Relaxed structures: Ge7Si3

In Ge7Si3, one Si atom in 9 (site 1 of 3) was replaced by B, P or As. All runs used one cell of 30 atoms, in which the atoms and the lattice relaxed.

Ge7Si3 (Cm), relaxed in PBEsol (GPAW):
{"group": "Cm", "cell": {"a": 6.866, "b": 3.964, "c": 16.343, "beta": 98.04}, "sites": [["Ge", "2a", 0.0499, 0, 0.1497], ["Ge", "2a", 0.1003, 0.5, 0.8007], ["Ge", "2a", 0.151, 0.5, 0.9529], ["Ge", "2a", 0.1989, 0, 0.5966], ["Ge", "2a", 0.2496, 0, 0.7487], ["Ge", "2a", 0.2997, 0.5, 0.3992], ["Ge", "2a", 0.4007, 0, 0.2022], ["Si", "2a", 0.0005, 0, 0.0013], ["Si", "2a", 0.3494, 0.5, 0.5481], ["Si", "2a", 0.4502, 0, 0.3505]]}

B substituting for Si (site 1 of 3) in Ge7Si3 (Cm), 1 in 9, relaxed in PBEsol (GPAW):
30
Lattice="-5.8824 -3.3965 -0.0003 -5.8821 3.396 -0.0007 1.9594 -1.1312 -16.0653" pbc="T T T"
Si -5.883 -1.131 -16.042
Si -1.962 -1.132 -16.042
Ge -3.923 -2.489 -15.43
Ge -5.689 1.246 -15.43
Ge -2.156 1.245 -15.43
Ge -3.924 -2.284 -12.962
Ge -5.866 1.144 -12.962
Ge -1.977 1.141 -12.963
Ge -7.834 0.006 -12.072
Ge -3.922 -0.011 -12.072
Ge -0.011 0.007 -12.061
Ge -7.836 0.004 -9.614
Ge -3.922 -0.008 -9.614
Ge -0.008 0.005 -9.599
Si -5.883 -1.127 -8.797
Si -1.966 -1.134 -8.797
Si -3.918 2.262 -8.819
Ge -5.883 -1.122 -6.389
Ge -1.97 -1.136 -6.388
Ge -3.914 2.26 -6.405
Si -3.936 -2.274 -5.585
Si -5.881 1.149 -5.586
Si -1.95 1.126 -5.585
Ge -3.967 -2.292 -3.187
Ge -1.917 1.107 -3.186
Ge -5.881 1.185 -3.187
Ge -7.842 0.001 -2.369
Ge -3.922 -0.001 -2.368
Ge -0.001 0.001 -2.124
B 0.001 0 -0.009

P substituting for Si (site 1 of 3) in Ge7Si3 (Cm), 1 in 9, relaxed in PBEsol (GPAW):
30
Lattice="-5.9608 -3.4418 -0.0049 -5.9606 3.4413 -0.0098 1.9669 -1.1356 -16.1382" pbc="T T T"
Ge -3.992 -2.272 -15.386
Ge -5.989 1.151 -15.391
Ge -1.996 1.153 -15.379
Ge -3.989 -2.304 -12.924
Ge -5.96 1.165 -12.929
Ge -2.013 1.162 -12.92
Ge -7.953 0.014 -12.102
Ge -3.989 -0.002 -12.097
Ge -0.023 0.013 -12.085
Ge -7.953 0.006 -9.635
Ge -3.982 0.002 -9.63
Ge -0.011 0.006 -9.616
Si -5.969 -1.139 -8.852
Si -3.981 2.298 -8.863
Si -1.999 -1.144 -8.847
Ge -5.97 -1.138 -6.441
Ge -2 -1.144 -6.436
Ge -3.978 2.296 -6.447
Si -3.991 -2.295 -5.663
Si -1.989 1.148 -5.664
Si -5.969 1.162 -5.668
Ge -3.978 -2.291 -3.257
Ge -5.966 1.148 -3.261
Ge -1.999 1.154 -3.26
Ge -7.953 0.003 -2.441
Ge -3.98 0.003 -2.436
Ge -0.011 0.006 -2.414
Si -7.948 -0.006 -0.055
Si -3.969 0.003 -0.05
P 0.001 -0.001 -0.014

As substituting for Si (site 1 of 3) in Ge7Si3 (Cm), 1 in 9, relaxed in PBEsol (GPAW):
30
Lattice="-5.9814 -3.4532 -0.0027 -5.9816 3.4535 -0.0054 1.9828 -1.1447 -16.1795" pbc="T T T"
Ge -3.996 -2.208 -15.392
Ge -6.067 1.111 -15.395
Ge -1.927 1.113 -15.385
Ge -3.997 -2.302 -12.935
Ge -5.986 1.159 -12.938
Ge -2.005 1.157 -12.931
Ge -7.981 0.007 -12.113
Ge -3.997 0.002 -12.11
Ge -0.011 0.006 -12.107
Ge -7.98 0.001 -9.643
Ge -3.991 0.004 -9.64
Ge -0.002 0.001 -9.637
Si -5.985 -1.149 -8.876
Si -1.998 -1.15 -8.873
Si -3.992 2.305 -8.873
Ge -5.987 -1.149 -6.464
Ge -1.998 -1.148 -6.461
Ge -3.993 2.305 -6.46
Si -3.994 -2.299 -5.691
Si -5.988 1.155 -5.694
Si -1.998 1.154 -5.692
Ge -3.982 -2.293 -3.284
Ge -5.986 1.142 -3.287
Ge -2.013 1.162 -3.287
Ge -0.009 0.005 -2.5
Ge -7.98 0.003 -2.448
Ge -3.992 0.003 -2.445
Si -7.975 -0.005 -0.05
Si -3.983 0.002 -0.047
As -5.98 3.453 -0.014
